Computed properties of Y4AsTe3 (I4/mmm)

The starting structure is a calculated one from the Alexandria database (agm002136540).

We optimised the atoms and lattice with plane-wave r2SCAN in our DFT code, keeping the symmetry. For comparison we relaxed it with PBEsol (our DFT code) and the machine-learned potential PET-OMat-S.

Computing times, on virtual CPUs of a shared AMD EPYC server
Method | k-points | One run
r2SCAN (our DFT code) | 8×8×8 | 75 s on 1 CPU
r2SCAN (VASP) | 8×8×8 | not given
PBEsol (our DFT code) | 8×8×8 | 49 s on 1 CPU
r2SCAN+SOC (our DFT code) | 8×8×8 | 88 s on 2 CPUs
HSE06 (our DFT code) | 8×8×8 | 60 s on 16 CPUs
PET-OMat-S | n/a | under 1 s on 1 CPU
One run is the wall time to compute the 8-atom cell from scratch, at fixed geometry with those k-points, plus any analysis of its bands, orbitals and charges, which differs between methods.

The density of states is a broadened average over interpolated bands, and can be 20% or more from the value at the Fermi level itself.

data_Y4AsTe3
_symmetry_space_group_name_H-M 'I4/mmm'
_symmetry_Int_Tables_number 139
_cell_length_a 6.073
_cell_length_b 6.073
_cell_length_c 12.266
_cell_angle_alpha 90
_cell_angle_beta 90
_cell_angle_gamma 90
loop_
_atom_site_label
_atom_site_fract_x
_atom_site_fract_y
_atom_site_fract_z
As1 0 0 0
Y1 0 0.5 0
Y2 0 0 0.2273
Te1 0 0 0.5
Te2 0 0.5 0.25

At 0 K, PBEsol finds no imaginary vibration at the zone centre.

Property | r2SCAN | PBEsol | PET-OMat-S
Formation energy (eV/atom) | −1.630 | −1.445 | −1.393
Volume per atom (Å³) | 28.27 | 27.11 | 28.36
Bulk modulus (GPa) | n/a | 70 | 61
Density of states at E_F (states/eV per atom) | 0.41 | 0.42 | n/a
Shear modulus (GPa) | n/a | 33 | 27
Debye temperature from elasticity (K) | n/a | 256 | 232
Highest phonon at Γ (cm⁻¹) | n/a | 219 | 212

It has no band gap in r2SCAN, and the states at the Fermi level are mainly Y d. It has none in HSE06 either.